Crystal record: CsTl4I5 (Immm)

The starting structure is a calculated one from the Alexandria database (agm006127883).

VASP relaxed the cell in r2SCAN, with PBE PAW potentials (I, Cs_sv, Tl_d), a 450 eV cutoff, Gaussian smearing of 0.02 eV. That geometry also served for the hybrid HSE06 (VASP). A copy was also relaxed with PBEsol (GPAW) and the machine-learned potential PET-OMat-S.

Computing times, on virtual CPUs of a shared Intel Xeon server
Method | k-points | One run
r2SCAN (VASP) | 6×6×6 | not given
PBEsol (GPAW) | 6×6×6 | 6.7 min on 6 CPUs
HSE06 (VASP) | 3×3×3 | not given
PET-OMat-S | n/a | under 1 s on 1 CPU
One run is the wall time to compute the 10-atom cell from scratch, at fixed geometry with those k-points, plus any analysis of its bands, orbitals and charges, which differs between methods.

Spin-orbit coupling is left out of the properties listed below, though the crystal holds I and Tl. The formation energy's elemental references include the I2 molecule.

Property | r2SCAN | HSE06 | PBEsol | PET-OMat-S
Band gap (eV) | 2.91 | 3.23 | 2.24 | n/a
Formation energy (eV/atom) | −1.065 | n/a | −0.920 | −0.958
Volume per atom (Å³) | 46.71 | n/a | 43.40 | 48.17
Bulk modulus (GPa) | n/a | n/a | 16 | 12
Harmonic-mean electron mass (m_e) | 0.527 | n/a | 0.449 | n/a
Shear modulus (GPa) | n/a | n/a | 6 | 5

In r2SCAN the gap is nearly direct; the valence edge is mainly I p and Tl s; the conduction edge is mainly Tl p.

At 0 K, PBEsol finds no imaginary vibration at the zone centre.

The crystal is orthorhombic (Immm). Its primitive cell in POSCAR format:
CsTl4I5
1.0
-5.0626 0 0
0 7.2281 0
2.5313 -3.6141 -12.7659
I Cs Tl
5 1 4
Direct
0 0.5 0
0.388 0.888 0.7759
0.612 0.112 0.2241
0.1961 0.6961 0.3922
0.8039 0.3039 0.6078
0 0 0
0.794 0.794 0.5881
0.206 0.206 0.4119
0.6016 0.6016 0.2031
0.3984 0.3984 0.7969

Cs has 6 I at 3.61 to 3.82 Å; Tl has 6 I at 3.49 to 3.62 Å.